Relaxed structures: Ba2ZrTiO6

A uniaxial stress strained Ba2ZrTiO6 along [001]. Positive strain is tensile. The atoms and the rest of the lattice relaxed, so that the only stress is the imposed one.

Ba2ZrTiO6 (Fm-3m), -1.2% uniaxial strain along [001], relaxed in PBEsol (Quantum ESPRESSO):
{"group": "I4/mmm", "cell": {"a": 5.783, "c": 8.057}, "sites": [["Ba", "4d", 0, 0.5, 0.25], ["O", "4e", 0, 0, 0.2577], ["O", "8h", 0.243, 0.243, 0.5], ["Ti", "2b", 0, 0, 0.5], ["Zr", "2a", 0, 0, 0]]}

Ba2ZrTiO6 (Fm-3m), -2.4% uniaxial strain along [001], relaxed in PBEsol (Quantum ESPRESSO):
{"group": "I4/mmm", "cell": {"a": 5.801, "c": 7.959}, "sites": [["Ba", "4d", 0, 0.5, 0.25], ["O", "4e", 0, 0, 0.2419], ["O", "8h", 0.2432, 0.2432, 0], ["Ti", "2a", 0, 0, 0], ["Zr", "2b", 0, 0, 0.5]]}

Ba2ZrTiO6 (Fm-3m), -3.6% uniaxial strain along [001], relaxed in PBEsol (Quantum ESPRESSO):
{"group": "I4/mmm", "cell": {"a": 5.819, "c": 7.861}, "sites": [["Ba", "4d", 0, 0.5, 0.25], ["O", "4e", 0, 0, 0.2416], ["O", "8h", 0.2435, 0.2435, 0], ["Ti", "2a", 0, 0, 0], ["Zr", "2b", 0, 0, 0.5]]}

Ba2ZrTiO6 (Fm-3m), -3.6% uniaxial strain along [001], other dimensions held, relaxed in PBEsol (Quantum ESPRESSO):
{"group": "I4/mmm", "cell": {"a": 5.766, "c": 7.861}, "sites": [["Ba", "4d", 0, 0.5, 0.25], ["O", "4e", 0, 0, 0.2582], ["O", "8h", 0.2432, 0.2432, 0.5], ["Ti", "2b", 0, 0, 0.5], ["Zr", "2a", 0, 0, 0]]}
